Relaxed structures: ZrSiO4

In ZrSiO4, one Zr atom in 6 was replaced by Fe, Pt or Au. All runs used one cell of 36 atoms, in which the atoms and the lattice relaxed.

Fe substituting for Zr in ZrSiO4 (I41/amd), 1 in 6, spin-polarized, relaxed in r2SCAN:
{"group": "I-4m2", "cell": {"a": 6.579, "c": 18.006}, "sites": [["Fe", "2d", 0, 0.5, 0.75], ["O", "8i", 0, 0.1845, 0.3928], ["O", "8i", 0, 0.1853, 0.0592], ["O", "8i", 0, 0.187, 0.727], ["O", "8i", 0, 0.3131, 0.8574], ["O", "8i", 0, 0.3155, 0.5242], ["O", "8i", 0, 0.3159, 0.1903], ["Si", "2a", 0, 0, 0], ["Si", "2c", 0, 0.5, 0.25], ["Si", "4e", 0, 0, 0.3328], ["Si", "4f", 0, 0.5, 0.5847], ["Zr", "2b", 0, 0, 0.5], ["Zr", "4e", 0, 0, 0.167], ["Zr", "4f", 0, 0.5, 0.0832]]}

Fe substituting for Zr in ZrSiO4 (I41/amd), 1 in 6, spin-polarized, relaxed in PBEsol:
{"group": "I-4m2", "cell": {"a": 6.571, "c": 17.965}, "sites": [["Fe", "2d", 0, 0.5, 0.75], ["O", "8i", 0, 0.1847, 0.3932], ["O", "8i", 0, 0.1855, 0.0599], ["O", "8i", 0, 0.1877, 0.7281], ["O", "8i", 0, 0.313, 0.8568], ["O", "8i", 0, 0.3152, 0.5234], ["O", "8i", 0, 0.3156, 0.1896], ["Si", "2a", 0, 0, 0], ["Si", "2c", 0, 0.5, 0.25], ["Si", "4e", 0, 0, 0.3325], ["Si", "4f", 0, 0.5, 0.5845], ["Zr", "2b", 0, 0, 0.5], ["Zr", "4e", 0, 0, 0.1671], ["Zr", "4f", 0, 0.5, 0.0833]]}

Pt substituting for Zr in ZrSiO4 (I41/amd), 1 in 6, relaxed in r2SCAN:
36
Lattice="0.0152 6.588 -0.0345 6.588 0.0152 -0.0345 3.3342 -3.2385 -9.0476" pbc="T T T"
Si 6.741 0.042 -9.009
O 5.443 3.4 -8.7
O 7.865 3.39 -8.634
O 5.49 -0.03 -7.9
O 7.905 -0.005 -7.834
Si 6.628 3.35 -7.583
Pt 3.509 -0.135 -7.548
O 3.394 2.057 -7.296
O 3.404 -2.116 -7.196
O 6.587 2.113 -6.531
O 6.562 -2.053 -6.431
Si 3.348 3.221 -6.121
Zr 6.589 0.039 -5.985
O 4.327 0.086 -5.673
O 8.455 -0.033 -5.334
O 2.109 3.265 -5.067
O 4.524 3.277 -5.013
Zr 6.603 3.332 -4.601
Si 3.206 0.005 -4.471
O 6.442 1.269 -4.157
O 6.427 -1.181 -4.044
O 3.335 1.237 -3.431
O 3.365 5.379 -3.428
Si 6.536 0.092 -3.042
Zr 3.337 3.291 -3.042
O 1.249 3.263 -2.655
O 5.391 3.293 -2.652
O 1.221 0.186 -2.005
O 5.359 0.186 -1.926
Si 6.623 3.422 -1.612
Zr 3.296 0.025 -1.482
O 3.351 2.104 -1.071
O 3.363 4.519 -1.016
O 6.677 4.76 -0.784
O 6.542 2.301 -0.41
Zr 6.589 0.039 -0.098

Pt substituting for Zr in ZrSiO4 (I41/amd), 1 in 6, relaxed in PBEsol:
36
Lattice="0.0199 6.5743 -0.0362 6.5743 0.0199 -0.0362 3.3273 -3.2271 -9.0384" pbc="T T T"
Si 6.741 0.05 -8.997
O 5.434 3.402 -8.706
O 7.857 3.392 -8.638
O 5.487 -0.023 -7.884
O 7.906 0.002 -7.803
Si 6.618 3.35 -7.578
Pt 3.497 -0.124 -7.541
O 3.391 2.042 -7.316
O 3.396 -2.113 -7.199
O 6.576 2.111 -6.517
O 6.545 -2.041 -6.413
Si 3.343 3.206 -6.122
Zr 6.567 0.043 -5.975
O 4.316 0.105 -5.679
O 8.425 -0.032 -5.321
O 2.105 3.249 -5.055
O 4.518 3.268 -5.001
Zr 6.592 3.328 -4.599
Si 3.199 0.007 -4.462
O 6.419 1.274 -4.165
O 6.402 -1.179 -4.048
O 3.334 1.238 -3.413
O 3.368 5.366 -3.414
Si 6.523 0.098 -3.04
Zr 3.335 3.286 -3.04
O 1.255 3.253 -2.666
O 5.382 3.287 -2.668
O 1.225 0.199 -1.996
O 5.346 0.202 -1.915
Si 6.613 3.422 -1.618
Zr 3.292 0.028 -1.481
O 3.352 2.103 -1.08
O 3.371 4.516 -1.026
O 6.672 4.77 -0.795
O 6.515 2.305 -0.402
Zr 6.577 0.054 -0.106

Au substituting for Zr in ZrSiO4 (I41/amd), 1 in 6, spin-polarized, relaxed in r2SCAN:
36
Lattice="0.0253 6.6453 -0.0339 6.6453 0.0253 -0.0339 3.3568 -3.2632 -9.0267" pbc="T T T"
Si 6.806 0.071 -9.056
O 5.488 3.428 -8.682
O 7.911 3.415 -8.648
O 5.611 0.042 -7.919
O 7.935 0.042 -7.873
Si 6.686 3.393 -7.574
Au 3.569 -0.161 -7.54
O 3.366 -2.203 -7.161
O 3.391 2.119 -7.242
O 6.664 2.168 -6.501
O 6.625 -2.055 -6.433
Si 3.362 3.247 -6.059
Zr 6.692 0.058 -6.01
O 4.405 0.082 -5.666
O 8.575 -0.011 -5.382
O 2.134 3.298 -4.997
O 4.563 3.313 -4.979
Zr 6.662 3.371 -4.587
Si 3.251 0.013 -4.483
O 6.53 1.279 -4.156
O 6.518 -1.178 -4.058
O 3.379 -1.206 -3.413
O 3.367 1.246 -3.44
Si 6.604 0.092 -3.044
Zr 3.365 3.332 -3.044
O 1.258 3.292 -2.641
O 5.45 3.33 -2.648
O 1.229 0.154 -1.996
O 5.417 0.166 -1.931
Si 6.683 3.445 -1.605
Zr 3.326 0.035 -1.501
O 3.384 2.133 -1.109
O 3.398 4.563 -1.091
O 6.733 4.767 -0.74
O 6.614 2.291 -0.422
Zr 6.663 6.65 -0.112

Au substituting for Zr in ZrSiO4 (I41/amd), 1 in 6, spin-polarized, relaxed in PBEsol:
36
Lattice="0.0252 6.6328 -0.0335 6.6328 0.0252 -0.0335 3.35 -3.2575 -9.0175" pbc="T T T"
Si 6.798 0.069 -9.043
O 5.478 3.422 -8.686
O 7.901 3.409 -8.648
O 5.6 0.033 -7.898
O 7.924 0.039 -7.842
Si 6.674 3.385 -7.566
Au 3.552 -0.151 -7.533
O 3.387 2.11 -7.256
O 3.368 -2.199 -7.167
O 6.65 2.158 -6.484
O 6.611 -2.051 -6.412
Si 3.357 3.236 -6.056
Zr 6.669 0.055 -5.997
O 4.399 0.097 -5.666
O 8.55 -0.016 -5.373
O 2.127 3.287 -4.984
O 4.556 3.303 -4.963
Zr 6.65 3.362 -4.583
Si 3.245 0.013 -4.474
O 6.512 1.279 -4.161
O 6.497 -1.181 -4.062
O 3.377 -1.208 -3.396
O 3.362 1.246 -3.421
Si 6.592 0.092 -3.041
Zr 3.359 3.325 -3.041
O 1.259 3.281 -2.652
O 5.438 3.322 -2.661
O 1.231 0.161 -1.985
O 5.404 0.172 -1.92
Si 6.67 3.439 -1.608
Zr 3.321 0.034 -1.498
O 3.381 2.128 -1.118
O 3.397 4.556 -1.097
O 6.724 4.767 -0.741
O 6.587 2.285 -0.415
Zr 6.629 0.015 -0.084
